KNa5Sb2O8 (P2)

This crystal was derived from K3SbO4 (P2/c) by replacing 83.3% of the K by Na in an ordered pattern.

The geometry is from PBEsol (VASP, 520 eV cutoff) under symmetry constraints. Single-point runs followed with the hybrid HSE06@PBE (GPAW). Values from the machine-learned potential MACE-MPA-0+D3(BJ) follow a separate relaxation.

Computing times, on virtual CPUs of a shared server
Method | k-points | One run
PBEsol (VASP) | 4×3×5 | not given
HSE06@PBE (GPAW) | 2×2×3 | 4.3 min on 4 CPUs
MACE-MPA-0+D3(BJ) | n/a | under 1 s on 1 CPU
One run is the wall time to compute the 16-atom cell from scratch, at fixed geometry with those k-points, plus any analysis of its bands, orbitals and charges, which differs between methods.

The crystal is monoclinic (P2). Its primitive cell in POSCAR format:
KNa5Sb2O8
1.0
6.004 0 -0.1794
0 6.7208 0
-1.7938 0 5.1888
O Na K Sb
8 5 1 2
Direct
0.6936 0.9093 0.0057
0.3064 0.9093 0.4943
0.2736 0.327 0.5439
0.7264 0.327 0.9561
0.7116 0.6752 0.474
0.2884 0.6752 0.026
0.3072 0.0987 0.997
0.6928 0.0987 0.503
0 0.3726 0.75
0.5 0.3882 0.25
0.5 0.6144 0.75
0 0.1228 0.25
0 0.8767 0.75
0 0.6017 0.25
0.5 0.1283 0.75
0.5 0.8749 0.25

At 0 K, MACE-MPA-0+D3(BJ) finds no imaginary vibration in a supercell of 32 atoms.

Property | Method and value
Band gap (eV) | PBEsol gives 2.23, HSE06@PBE gives 3.97
Formation energy (eV/atom) | PBEsol gives −1.715, MACE-MPA-0+D3(BJ) gives −1.889
Volume per atom (Å³) | PBEsol gives 12.95, MACE-MPA-0+D3(BJ) gives 12.89
Bulk modulus (GPa) | MACE-MPA-0+D3(BJ) gives 71
Harmonic-mean electron mass (m_e) | PBEsol gives 0.383

In PBEsol the gap is direct; the valence edge is mainly O p; the conduction edge is mainly O p, Sb s and O s.